TiMo2TaTe8 (Pmm2)

TiMo2TaTe8 was derived from TiMo2ReTe8 (Pmm2; itself made from MoTe2 by substitution) by replacing Re by Ta.

rev-vdW-DF2: plane-wave DFT (VASP), gave the structure

Computing times, on virtual CPUs of a shared server
Method | k-points | One run
rev-vdW-DF2 (VASP) | 10×3×6 | 2.3 min on 12 CPUs
One run is the wall time to compute the 12-atom cell from scratch, at fixed geometry with those k-points, plus any analysis of its bands, orbitals and charges, which differs between methods.

The density of states is a broadened average over interpolated bands, and can be 20% or more from the value at the Fermi level itself.

The crystal is orthorhombic (Pmm2). Its primitive cell in extended XYZ format, in Å:
12
Lattice="3.6105 0 0 0 13.9024 0 0 0 6.2543" pbc="T T T"
Ti 0 6.951 4.192
Mo 1.805 0 5.213
Mo 0 0 2.083
Te 1.805 5.102 5.198
Te 1.805 12.114 1.042
Te 1.805 1.788 1.042
Te 1.805 8.8 5.198
Te 0 5.12 2.1
Te 0 12.118 4.169
Te 0 1.785 4.169
Te 0 8.782 2.1
Ta 1.805 6.951 1.02

Property | rev-vdW-DF2
Formation energy (eV/atom) | −0.341
Volume per atom (Å³) | 26.16
Density of states within 0.4 eV of E_F (states/eV per atom) | 0.47

It has no band gap in rev-vdW-DF2, and the states at the Fermi level are mainly Ti d, Te p and Ta d.